Relaxed structures: NbCo6Al5

Films of NbCo6Al5 with (010) faces were cut to different thicknesses. Each has the bulk's composition, and bare surfaces. Indices refer to the conventional cell of the ordered crystal (Cmmm). On the cubic axes of the simpler crystal in which Al and Nb aren't told apart, (010) is of the type {110}. The in-plane lattice was held at the bulk's, and all atoms relaxed.

The (010) surface of NbCo6Al5 (Cmmm), 6.1 Å film, spin-polarized, relaxed in PBEsol:
12
Lattice="5.7133 0 0 0 4.0682 0 0 0 17.1275" pbc="T T F"
Al 2.857 0 6.447
Al 0 0 6.461
Co 1.462 2.034 6.614
Co 4.251 2.034 6.614
Co 1.462 0 8.564
Co 4.251 0 8.564
Nb 0 2.034 8.564
Al 2.857 2.034 8.564
Co 1.462 2.034 10.513
Co 4.251 2.034 10.513
Al 0 0 10.666
Al 2.857 0 10.68

The (010) surface of NbCo6Al5 (Cmmm), 12.2 Å film, spin-polarized, relaxed in PBEsol:
24
Lattice="5.7133 0 0 0 4.0682 0 0 0 23.2206" pbc="T T F"
Al 0 0 6.426
Al 2.857 0 6.413
Co 1.483 2.034 6.646
Co 4.23 2.034 6.646
Nb 0 2.034 8.509
Co 1.455 0 8.6
Co 4.258 0 8.6
Al 2.857 2.034 8.596
Al 0 0 10.608
Al 2.857 0 10.594
Co 1.441 2.034 10.624
Co 4.272 2.034 10.624
Co 1.441 0 12.596
Co 4.272 0 12.596
Al 0 2.034 12.613
Al 2.857 2.034 12.626
Al 2.857 0 14.625
Co 1.455 2.034 14.62
Co 4.258 2.034 14.62
Nb 0 0 14.711
Co 1.483 0 16.574
Co 4.23 0 16.574
Al 0 2.034 16.794
Al 2.857 2.034 16.807

The (010) surface of NbCo6Al5 (Cmmm), 18.3 Å film, spin-polarized, relaxed in PBEsol:
36
Lattice="5.7133 0 0 0 4.0682 0 0 0 29.3136" pbc="T T F"
Al 0 0 6.436
Al 2.857 0 6.423
Co 1.481 2.034 6.657
Co 4.232 2.034 6.657
Nb 0 2.034 8.519
Co 1.455 0 8.61
Co 4.259 0 8.61
Al 2.857 2.034 8.604
Al 0 0 10.614
Al 2.857 0 10.601
Co 1.445 2.034 10.638
Co 4.269 2.034 10.638
Co 1.443 0 12.628
Co 4.271 0 12.628
Al 0 2.034 12.598
Al 2.857 2.034 12.635
Nb 0 0 14.657
Al 2.857 0 14.657
Co 1.448 2.034 14.657
Co 4.265 2.034 14.657
Co 1.443 0 16.685
Co 4.271 0 16.685
Al 0 2.034 16.716
Al 2.857 2.034 16.678
Al 0 0 18.699
Al 2.857 0 18.713
Co 1.445 2.034 18.675
Co 4.269 2.034 18.675
Co 1.455 0 20.704
Co 4.259 0 20.704
Al 2.857 2.034 20.71
Nb 0 2.034 20.794
Co 1.481 2.034 22.657
Co 4.232 2.034 22.657
Al 0 0 22.877
Al 2.857 0 22.89
